Computed properties of Zr3SSe3Te2 (Cm)

Zr3SSe3Te2 was built from Hf3SSe3Te2 (Cm; itself made from HfTe2 by substitution) by replacing Hf by Zr.

We optimised the atoms and lattice with plane-wave r2SCAN+D3(BJ) in VASP, keeping the symmetry. We then ran the hybrid HSE06+D3(BJ) (VASP) and v2-sregTM (VASP) on the result. For comparison we relaxed it with rev-vdW-DF2 (VASP).

Computing times, on virtual CPUs of a shared Intel Xeon server
Method | k-points | One run
r2SCAN+D3(BJ) (VASP) | 8×8×3 | not given
r2SCAN+D3(BJ) (GPAW) | 8×8×3 | 7.3 min on 8 CPUs
rev-vdW-DF2 (VASP) | 8×8×3 | not given
v2-sregTM (VASP) | 8×8×3 | not given
HSE06+D3(BJ) (VASP) | 4×4×2 | not given
HSE03 (VASP) | 4×4×2 | not given
One run is the wall time to compute the 9-atom cell from scratch, at fixed geometry with those k-points, plus any analysis of its bands, orbitals and charges, which differs between methods.

Spin-orbit coupling is left out of the properties listed below, though the crystal holds Te. The formation energy's elemental references include the S8 molecule. v2-sregTM is a simplified and regularised form of Tao and Mo's meta-GGA. v2-sregTM typically makes a semiconductor's gap 0.9 eV too narrow. The density of states is a broadened average over interpolated bands, and can be 20% or more from the value at the Fermi level itself.

Band gap (eV): r2SCAN+D3(BJ) gives 0.06, HSE06+D3(BJ) gives 0.34, rev-vdW-DF2 gives 0.00, v2-sregTM gives 0.00
Formation energy (eV/atom): r2SCAN+D3(BJ) gives −1.448, rev-vdW-DF2 gives −1.262
Volume per atom (Å³): r2SCAN+D3(BJ) gives 27.12, rev-vdW-DF2 gives 26.52
Density of states within 0.4 eV of E_F (states/eV per atom): rev-vdW-DF2 gives 0.22, v2-sregTM gives 0.16

Monoclinic, Cm (No. 8), with a = 14.255 Å, b = 3.839 Å, c = 9.324 Å, β = 106.9°
S 2a (0.6275, 0, 0.044)
Se 2a (0.6981, 0, 0.628), 2a (0.3041, 0, 0.358), 2a (0.0303, 0, 0.307)
Te 2a (0.9905, 0, 0.693), 2a (0.3455, 0, 0.974)
Zr 2a (0.0048, 0, 0.010), 2a (0.3323, 0, 0.656), 2a (0.6668, 0, 0.329)